Relaxed structures: Cd6SSeTe4

One point defect at a time was put into Cd6SSeTe4: Cd vacancy (site 6 of 6); Te vacancy (site 1 of 4); Se-on-Te antisite (site 1 of 4). The perfect cell has 36 atoms. Its lattice was held, and the atoms relaxed.

A neutral Cd vacancy (site 6 of 6) in Cd6SSeTe4 (P3m1), 36-atom cell, spin-polarized, relaxed in r2SCAN:
{"group": "P31m", "cell": {"a": 7.811, "c": 22.089}, "sites": [["Cd", "1a", 0, 0, 0.4852], ["Cd", "1a", 0, 0, 0.8411], ["Cd", "2b", "1/3", "2/3", 0.171], ["Cd", "2b", "1/3", "2/3", 0.4895], ["Cd", "2b", "1/3", "2/3", 0.8433], ["Cd", "3c", 0, 0.3255, 0.0241], ["Cd", "3c", 0, 0.334, 0.6652], ["Cd", "3c", 0, 0.3369, 0.308], ["S", "3c", 0, 0.3678, 0.1975], ["Se", "1a", 0, 0, 0.0575], ["Se", "2b", "1/3", "2/3", 0.0482], ["Te", "1a", 0, 0, 0.3577], ["Te", "1a", 0, 0, 0.7129], ["Te", "2b", "1/3", "2/3", 0.3625], ["Te", "2b", "1/3", "2/3", 0.714], ["Te", "3c", 0, 0.331, 0.5372], ["Te", "3c", 0, 0.3313, 0.8902]]}

A neutral Cd vacancy (site 6 of 6) in Cd6SSeTe4 (P3m1), 36-atom cell, spin-polarized, relaxed in PBEsol:
{"group": "P31m", "cell": {"a": 7.731, "c": 21.879}, "sites": [["Cd", "1a", 0, 0, 0.4846], ["Cd", "1a", 0, 0, 0.8412], ["Cd", "2b", "1/3", "2/3", 0.1704], ["Cd", "2b", "1/3", "2/3", 0.4897], ["Cd", "2b", "1/3", "2/3", 0.8432], ["Cd", "3c", 0, 0.3201, 0.0238], ["Cd", "3c", 0, 0.3338, 0.6651], ["Cd", "3c", 0, 0.338, 0.3079], ["S", "3c", 0, 0.3667, 0.1972], ["Se", "1a", 0, 0, 0.063], ["Se", "2b", "1/3", "2/3", 0.0476], ["Te", "1a", 0, 0, 0.3572], ["Te", "1a", 0, 0, 0.7129], ["Te", "2b", "1/3", "2/3", 0.3626], ["Te", "2b", "1/3", "2/3", 0.7139], ["Te", "3c", 0, 0.3305, 0.5371], ["Te", "3c", 0, 0.3314, 0.8903]]}

A neutral Te vacancy (site 1 of 4) in Cd6SSeTe4 (P3m1), 36-atom cell, relaxed in r2SCAN:
35
Lattice="6.7645 3.9055 0 0 -7.8109 0 0 0 -22.0888" pbc="T T T"
Cd 6.752 -1.567 -21.986
Te 4.32 -5.124 -19.529
Te 2.417 -1.218 -19.529
Cd 1.49 -6.285 -19.006
Cd 5.244 -2.38 -19.004
Cd 6.751 1.811 -18.423
Te 2.174 -6.364 -16.032
Te 4.562 -2.459 -16.031
Te 6.751 1.34 -15.683
Cd 4.423 -5.042 -14.905
Cd 2.313 -1.136 -14.904
Cd 6.751 -1.362 -14.663
Te 4.468 -5.15 -12
Te 2.269 -1.245 -12
Te 6.751 -1.277 -11.838
Cd 6.751 1.395 -10.921
Cd 2.279 -6.493 -10.827
Cd 4.458 -2.587 -10.827
Te 4.475 -2.655 -7.963
Te 2.263 1.251 -7.962
Te 6.751 1.288 -8.029
Cd 6.751 -1.326 -6.961
Cd 2.222 -1.356 -6.859
Cd 4.516 2.549 -6.859
S 6.751 -1.384 -4.383
S 2.229 -1.397 -4.285
S 4.508 2.509 -4.285
Cd 4.529 -2.673 -3.67
Cd 2.209 1.232 -3.67
Cd 6.751 1.165 -3.618
Se 4.53 -2.726 -0.982
Se 2.209 1.18 -0.982
Se 6.751 1.037 -0.912
Cd 2.21 -1.458 -0.253
Cd 4.528 2.448 -0.252

A neutral Te vacancy (site 1 of 4) in Cd6SSeTe4 (P3m1), 36-atom cell, relaxed in PBEsol:
35
Lattice="6.6949 3.8653 0 0 -7.7306 0 0 0 -21.8791" pbc="T T T"
Cd 6.683 -1.583 -21.65
Te 4.263 -5.057 -19.343
Te 2.402 -1.189 -19.343
Cd 1.485 -6.208 -18.854
Cd 5.17 -2.345 -18.847
Cd 6.68 1.821 -18.238
Te 2.145 -6.286 -15.917
Te 4.52 -2.421 -15.913
Te 6.68 1.323 -15.526
Cd 4.375 -4.98 -14.783
Cd 2.289 -1.113 -14.783
Cd 6.682 -1.356 -14.522
Te 4.417 -5.097 -11.909
Te 2.25 -1.232 -11.909
Te 6.682 -1.269 -11.729
Cd 6.682 1.385 -10.832
Cd 4.408 -2.567 -10.726
Cd 2.26 1.299 -10.725
Te 6.683 1.281 -7.97
Te 4.426 -2.628 -7.894
Te 2.244 1.237 -7.893
Cd 6.683 -1.308 -6.904
Cd 2.198 -1.343 -6.786
Cd 4.473 2.523 -6.786
S 6.683 -1.369 -4.349
S 2.208 -1.383 -4.236
S 4.464 2.483 -4.236
Cd 4.489 -2.643 -3.621
Cd 6.683 1.148 -3.567
Cd 2.182 1.222 -3.622
Se 4.494 -2.706 -0.951
Se 2.177 1.159 -0.952
Se 6.683 0.994 -0.881
Cd 2.185 -1.459 -0.256
Cd 4.486 2.406 -0.256

A neutral Se-on-Te antisite (site 1 of 4) in Cd6SSeTe4 (P3m1), 36-atom cell, relaxed in r2SCAN:
{"group": "P31m", "cell": {"a": 7.811, "c": 22.089}, "sites": [["Cd", "1a", 0, 0, 0.0111], ["Cd", "1a", 0, 0, 0.315], ["Cd", "1a", 0, 0, 0.664], ["Cd", "2b", "1/3", "2/3", 0.0158], ["Cd", "2b", "1/3", "2/3", 0.3132], ["Cd", "2b", "1/3", "2/3", 0.6688], ["Cd", "3c", 0, 0.6639, 0.4906], ["Cd", "3c", 0, 0.6684, 0.1699], ["Cd", "3c", 0, 0.6826, 0.8441], ["S", "1a", 0, 0, 0.1993], ["S", "2b", "1/3", "2/3", 0.1976], ["Se", "1a", 0, 0, 0.8885], ["Se", "3c", 0, 0.6692, 0.049], ["Te", "1a", 0, 0, 0.5361], ["Te", "2b", "1/3", "2/3", 0.5396], ["Te", "2b", "1/3", "2/3", 0.887], ["Te", "3c", 0, 0.6654, 0.3619], ["Te", "3c", 0, 0.6705, 0.7151]]}

A neutral Se-on-Te antisite (site 1 of 4) in Cd6SSeTe4 (P3m1), 36-atom cell, relaxed in PBEsol:
{"group": "P31m", "cell": {"a": 7.731, "c": 21.879}, "sites": [["Cd", "1a", 0, 0, 0.0111], ["Cd", "1a", 0, 0, 0.3152], ["Cd", "1a", 0, 0, 0.6637], ["Cd", "2b", "1/3", "2/3", 0.0155], ["Cd", "2b", "1/3", "2/3", 0.3134], ["Cd", "2b", "1/3", "2/3", 0.6688], ["Cd", "3c", 0, 0.6637, 0.4906], ["Cd", "3c", 0, 0.6684, 0.1702], ["Cd", "3c", 0, 0.6826, 0.8438], ["S", "1a", 0, 0, 0.1995], ["S", "2b", "1/3", "2/3", 0.1977], ["Se", "1a", 0, 0, 0.8884], ["Se", "3c", 0, 0.669, 0.049], ["Te", "1a", 0, 0, 0.536], ["Te", "2b", "1/3", "2/3", 0.5398], ["Te", "2b", "1/3", "2/3", 0.8868], ["Te", "3c", 0, 0.6653, 0.3622], ["Te", "3c", 0, 0.6707, 0.715]]}
